Relaxed structures: TaVO5

Biaxial strain was applied to TaVO5 in the (010) plane. Positive strain is tensile. Indices refer to the conventional cell of the ordered crystal (Pmn21). The atoms and the rest of the lattice relaxed, so that the only stress is the imposed one.

TaVO5 (Pmn21), relaxed in PBE:
{"group": "Pmn2_1", "cell": {"a": 3.756, "b": 3.981, "c": 12.479}, "sites": [["O", "2a", 0, 0.0056, 0.3105], ["O", "2a", 0, 0.0069, 0.68], ["O", "2a", 0, 0.4819, 0.8569], ["O", "2a", 0, 0.5061, 0.1492], ["O", "2a", 0, 0.99, 0.0077], ["Ta", "2a", 0, 0.9415, 0.8509], ["V", "2a", 0, 0.9073, 0.1448]]}

TaVO5 (Pmn21), -0.8% biaxial strain in the (010) plane, relaxed in PBE:
{"group": "Pmn2_1", "cell": {"a": 3.726, "b": 4.015, "c": 12.379}, "sites": [["O", "2a", 0, 0.0043, 0.3103], ["O", "2a", 0, 0.0093, 0.6793], ["O", "2a", 0, 0.48, 0.8564], ["O", "2a", 0, 0.5039, 0.1489], ["O", "2a", 0, 0.9892, 0.0078], ["Ta", "2a", 0, 0.9329, 0.8516], ["V", "2a", 0, 0.9011, 0.1457]]}

TaVO5 (Pmn21), +0.8% biaxial strain in the (010) plane, relaxed in PBE:
{"group": "Pmn2_1", "cell": {"a": 3.786, "b": 3.949, "c": 12.579}, "sites": [["O", "2a", 0, 0.0046, 0.6807], ["O", "2a", 0, 0.0068, 0.3108], ["O", "2a", 0, 0.4836, 0.8577], ["O", "2a", 0, 0.5081, 0.1495], ["O", "2a", 0, 0.9906, 0.0078], ["Ta", "2a", 0, 0.95, 0.8497], ["V", "2a", 0, 0.9133, 0.1437]]}

TaVO5 (Pmn21), +1.6% biaxial strain in the (010) plane, relaxed in PBE (doubtful):
{"group": "Pmn2_1", "cell": {"a": 3.816, "b": 3.914, "c": 12.678}, "sites": [["O", "2a", 0, 0.0025, 0.6815], ["O", "2a", 0, 0.0079, 0.3113], ["O", "2a", 0, 0.485, 0.8591], ["O", "2a", 0, 0.5094, 0.1499], ["O", "2a", 0, 0.9909, 0.008], ["Ta", "2a", 0, 0.9599, 0.8479], ["V", "2a", 0, 0.9191, 0.1423]]}

TaVO5 (Pmn21), +1.6% biaxial strain in the (010) plane, other dimensions held, relaxed in PBE:
{"group": "Pmn2_1", "cell": {"a": 3.816, "b": 3.981, "c": 12.678}, "sites": [["O", "2a", 0, 0.0025, 0.6818], ["O", "2a", 0, 0.0076, 0.3117], ["O", "2a", 0, 0.4864, 0.8573], ["O", "2a", 0, 0.5148, 0.1492], ["O", "2a", 0, 0.9915, 0.0079], ["Ta", "2a", 0, 0.9478, 0.849], ["V", "2a", 0, 0.9165, 0.1431]]}
